Relaxed structures: SrFe2ZrO6

Hydrostatic pressure was applied to SrFe2ZrO6. The atoms and the lattice relaxed at each pressure.

SrFe2ZrO6 (P4/mmm), spin-polarized, unstable to distortion according to a learned potential, relaxed in PBEsol (VASP):
{"group": "P4/mmm", "cell": {"a": 3.703, "c": 7.471}, "sites": [["Fe", "2g", 0, 0, 0.25], ["O", "1a", 0, 0, 0], ["O", "1b", 0, 0, 0.5], ["O", "4i", 0, 0.5, 0.2899], ["Sr", "1c", 0.5, 0.5, 0], ["Zr", "1d", 0.5, 0.5, 0.5]]}

SrFe2ZrO6 (P4/mmm), at 4 GPa, spin-polarized, relaxed in PBEsol (VASP):
{"group": "P4/mmm", "cell": {"a": 3.68, "c": 7.41}, "sites": [["Fe", "2g", 0, 0, 0.2491], ["O", "1a", 0, 0, 0], ["O", "1b", 0, 0, 0.5], ["O", "4i", 0, 0.5, 0.2896], ["Sr", "1c", 0.5, 0.5, 0], ["Zr", "1d", 0.5, 0.5, 0.5]]}

SrFe2ZrO6 (P4/mmm), at 8 GPa, spin-polarized, relaxed in PBEsol (VASP):
{"group": "P4/mmm", "cell": {"a": 3.653, "c": 7.35}, "sites": [["Fe", "2g", 0, 0, 0.2482], ["O", "1a", 0, 0, 0], ["O", "1b", 0, 0, 0.5], ["O", "4i", 0, 0.5, 0.2897], ["Sr", "1c", 0.5, 0.5, 0], ["Zr", "1d", 0.5, 0.5, 0.5]]}

SrFe2ZrO6 (P4/mmm), at 12 GPa, spin-polarized, relaxed in PBEsol (VASP):
{"group": "P4/mmm", "cell": {"a": 3.634, "c": 7.313}, "sites": [["Fe", "2g", 0, 0, 0.2478], ["O", "1a", 0, 0, 0], ["O", "1b", 0, 0, 0.5], ["O", "4i", 0, 0.5, 0.2892], ["Sr", "1c", 0.5, 0.5, 0], ["Zr", "1d", 0.5, 0.5, 0.5]]}

SrFe2ZrO6 (P4/mmm), at 16 GPa, spin-polarized, relaxed in PBEsol (VASP):
{"group": "P4/mmm", "cell": {"a": 3.616, "c": 7.278}, "sites": [["Fe", "2g", 0, 0, 0.2475], ["O", "1a", 0, 0, 0], ["O", "1b", 0, 0, 0.5], ["O", "4i", 0, 0.5, 0.2889], ["Sr", "1c", 0.5, 0.5, 0], ["Zr", "1d", 0.5, 0.5, 0.5]]}
